Computed properties of Sr3Ga2As4 (C2/m)

The starting structure is a calculated one from the Alexandria database (agm003339442).

How was it computed?
Structure relaxed by r2SCAN in the program VASP. Relaxed separately: PBEsol (VASP) and the machine-learned potential PET-OMAD-S.

Computing times, on virtual CPUs of a shared Intel Xeon server
Method | k-points | One run
r2SCAN (VASP) | 7×7×7 | not given
r2SCAN (GPAW) | 7×7×7 | 7.7 min on 8 CPUs
PBEsol (VASP) | 7×7×7 | not given
HSE06 (VASP) | 8×8×8 | not given
PET-OMAD-S | n/a | under 1 s on 1 CPU
One run is the wall time to compute the 9-atom cell from scratch, at fixed geometry with those k-points, plus any analysis of its bands, orbitals and charges, which differs between methods. HSE06 (VASP) takes its exact exchange from every second k-point along each axis.

The density of states is a broadened average over interpolated bands, and can be 20% or more from the value at the Fermi level itself. The k-mesh alone can make changes of about 3% in the density of states, so its trend here is hardly resolved.

Where are the atoms?
The crystal is monoclinic (C2/m). Its primitive cell in POSCAR format:
Sr3Ga2As4
1.0
-4.2488 0 0
2.1244 4.2313 -5.7346
2.1244 -5.9896 -5.6114
Ga As Sr
2 4 3
Direct
0.6909 0.0379 0.3439
0.3091 0.9621 0.6561
0.896 0.1814 0.6106
0.104 0.8186 0.3894
0.6903 0.2725 0.1081
0.3097 0.7275 0.8919
0 0 0
0.6183 0.4785 0.758
0.3817 0.5215 0.242

What does the calculation predict?
Formation energy (eV/atom): r2SCAN gives −0.999, PBEsol gives −0.822, PET-OMAD-S gives −0.831
Volume per atom (Å³): r2SCAN gives 27.42, PBEsol gives 25.76, PET-OMAD-S gives 25.61
Bulk modulus (GPa): PET-OMAD-S gives 37
Density of states at E_F (states/eV per atom): r2SCAN gives 0.05, PBEsol gives 0.10

It has no band gap in r2SCAN, and the states at the Fermi level are mainly As p and Ga s.

What is known of its stability?
At 0 K, PET-OMAD-S finds no imaginary vibration in a supercell of 18 atoms.